Relaxed structures: LaAu4Sb

One point defect at a time was put into LaAu4Sb: La vacancy; B interstitial. The perfect cell has 24 atoms. Its lattice was held, and the atoms relaxed.

LaAu4Sb (F-43m), relaxed in r2SCAN (VASP):
{"group": "F-43m", "cell": {"a": 8.051}, "sites": [["Au", "16e", 0.1249, 0.1249, 0.6249], ["La", "4a", 0, 0, 0], ["Sb", "4c", 0.25, 0.25, 0.25]]}

A neutral La vacancy in LaAu4Sb (F-43m), 24-atom cell, relaxed in r2SCAN (VASP):
{"group": "P-43m", "cell": {"a": 8.051}, "sites": [["Au", "4e", 0.3758, 0.3758, 0.6242], ["Au", "12i", 0.1242, 0.1242, 0.6283], ["La", "3c", 0, 0.5, 0.5], ["Sb", "4e", 0.2236, 0.2236, 0.2236]]}

A neutral La vacancy in LaAu4Sb (F-43m), 24-atom cell, relaxed in PBEsol (VASP):
{"group": "P-43m", "cell": {"a": 7.952}, "sites": [["Au", "4e", 0.3756, 0.3756, 0.6244], ["Au", "12i", 0.1243, 0.1243, 0.6277], ["La", "3c", 0, 0.5, 0.5], ["Sb", "4e", 0.2275, 0.2275, 0.2275]]}

A neutral B interstitial in LaAu4Sb (F-43m), 24-atom cell, relaxed in r2SCAN (VASP):
{"group": "R3m", "cell": {"a": 11.386, "c": 13.945}, "sites": [["Au", "3a", 0, 0, 0.8732], ["Au", "9b", 0.091, 0.1821, 0.0417], ["Au", "9b", 0.1673, 0.0836, 0.7088], ["Au", "9b", 0.1744, 0.3487, 0.2071], ["Au", "18c", 0.0036, 0.2491, 0.3715], ["B", "3a", 0, 0, 0.1278], ["La", "3a", 0, 0, 0.5126], ["La", "9b", 0.1744, 0.3488, 0.8275], ["Sb", "3a", 0, 0, 0.2858], ["Sb", "9b", 0.1865, 0.3731, 0.5805]]}

A neutral B interstitial in LaAu4Sb (F-43m), 24-atom cell, relaxed in PBEsol (VASP):
{"group": "R3m", "cell": {"a": 11.246, "c": 13.774}, "sites": [["Au", "3a", 0, 0, 0.876], ["Au", "9b", 0.0901, 0.1801, 0.0378], ["Au", "9b", 0.1676, 0.0838, 0.7121], ["Au", "9b", 0.1724, 0.3449, 0.2071], ["Au", "18c", 0.0029, 0.2496, 0.372], ["B", "3a", 0, 0, 0.1277], ["La", "3a", 0, 0, 0.515], ["La", "9b", 0.175, 0.3499, 0.8272], ["Sb", "3a", 0, 0, 0.2877], ["Sb", "9b", 0.1769, 0.3537, 0.578]]}
